Computed properties of Pt3Ir2Co (Cmmm)

Pt3Ir2Co was derived from Pt3Cu2Al (Cmmm) by replacing Cu by Ir, then replacing Al by Co.

Method
Our DFT code relaxed the cell in r2SCAN, with our DFT code's soft PAW datasets, plane waves to 500 eV, Gaussian smearing of 0.1 eV. A copy was also relaxed with PBEsol (our DFT code) and the machine-learned potential MACE-MPA-0.

Computing times, on virtual CPUs of a shared AMD EPYC server
Method | k-points | One run
r2SCAN (our DFT code) | 9×9×4 | 1.7 min on 4 CPUs
r2SCAN (VASP) | 9×9×4 | not given
PBEsol (our DFT code) | 9×9×4 | 1.8 min on 2 CPUs
r2SCAN+rVV10 (our DFT code) | 9×9×4 | 2.7 min on 8 CPUs
MACE-MPA-0 | n/a | under 1 s on 1 CPU
PBEsol+DMFT (w2dynamics) | 10×10×4 | not given
One run is the wall time to compute the 12-atom cell from scratch, at fixed geometry with those k-points, plus any analysis of its bands, orbitals and charges, which differs between methods. DMFT's k-points and times are for primitive cells, which can have fewer atoms, and one run covers its bands and all the iterations of its loop.

r2SCAN tends to overstate a metal's moments. Bulk Pt3Ir2Co was computed with parallel spins. At its relaxed geometry under PBEsol, the lower of two antiparallel starts ends within 15 meV per magnetic atom, so the true order is left open.

Structure
The crystal is orthorhombic (Cmmm). Its primitive cell in POSCAR format:
Pt3Ir2Co
1.0
1.9228 -5.7675 0
1.9228 5.7675 0
0 0 7.7549
Co Ir Pt
2 4 6
Direct
0.8339 0.1661 0.5
0.1661 0.8339 0.5
0.5 0.5 0
0.5 0.5 0.5
0.8326 0.1674 0
0.1674 0.8326 0
0 0 0.2558
0 0 0.7442
0.6682 0.3318 0.2571
0.3318 0.6682 0.7429
0.3318 0.6682 0.2571
0.6682 0.3318 0.7429

Properties
Method | Formation energy (eV/atom) | Spin moment per atom (μB) | Volume per atom (Å³) | Bulk modulus (GPa)
r2SCAN | 0.050 | 0.43 | 14.33 | n/a
PBEsol | 0.074 | 0.40 | 14.05 | n/a
MACE-MPA-0 | 0.055 | n/a | 14.57 | 291

It has no band gap in r2SCAN, and the states at the Fermi level are mainly Ir d and Pt d. The hybrid HSE06 in our DFT code has no result, as its electronic state failed the program's own checks. Dynamical mean-field theory (PBEsol+DMFT in w2dynamics; U = 7.3 eV and J = 0.88 eV on Co d) describes the paramagnet at 600 K. Such results depend on U and J. The paramagnet is a metal whose quasiparticles are damped, so its mass enhancement is rough. It has a mass enhancement of 1.6 and unscreened d moments of up to 1.2 μB.

Stability
At 0 K, MACE-MPA-0 finds no imaginary vibration in a supercell of 48 atoms. In r2SCAN it is unstable against its elements.